Tetragonal FeRu3Zn2Ge2 from first principles

FeRu3Zn2Ge2 was built from Ru2ZnGe (P4/mmm; itself made from RuGa by substitution) by replacing 25% of the Ru by Fe in an ordered pattern.

How was it computed?
The geometry is from PBE (VASP, 500 eV cutoff) under symmetry constraints. Values from the machine-learned potential PET-OMat-S follow a separate relaxation.

Computing times, on virtual CPUs of a shared server
Method | k-points | One run
PBE (VASP) | 8×8×8 | 2.2 min on 6 CPUs
PET-OMat-S | n/a | under 1 s on 1 CPU
One run is the wall time to compute the 8-atom cell from scratch, at fixed geometry with those k-points, plus any analysis of its bands, orbitals and charges, which differs between methods.

The density of states is a broadened average over interpolated bands, and can be 20% or more from the value at the Fermi level itself. The spins were started parallel, and another order may lie lower.

Where are the atoms?
The crystal is tetragonal (I4mm). Its primitive cell in fractional coordinates:
a, b, c = 4.278, 4.278, 6.706 Å; α, β, γ = 108.6°, 108.6°, 90°
Zn 0.0008 0.0008 0.0016
Zn 0.5008 0.5008 0.0016
Ge 0.2512 0.2512 0.5025
Ge 0.7512 0.7512 0.5025
Fe 0.1274 0.6274 0.2549
Ru 0.6338 0.1338 0.2675
Ru 0.3604 0.8604 0.7209
Ru 0.8743 0.3743 0.7485

What is known of its stability?
At 0 K, PET-OMat-S finds a vibration that is very soft or unstable. Its PBE energy of mixing from Ru2ZnGe and Fe2ZnGe in the P4/mmm structure is −10 meV/atom.

What does the calculation predict?
Property | Method and value
Formation energy (eV/atom) | PBE gives −0.054, PET-OMat-S gives −0.052
Spin moment per atom (μB) | PBE gives 0.30
Volume per atom (Å³) | PBE gives 13.69, PET-OMat-S gives 13.68
Bulk modulus (GPa) | PET-OMat-S gives 155
Density of states within 0.4 eV of E_F (states/eV per atom) | PBE gives 0.79

It has no band gap in PBE, and the states at the Fermi level are mainly Fe d and Ru d.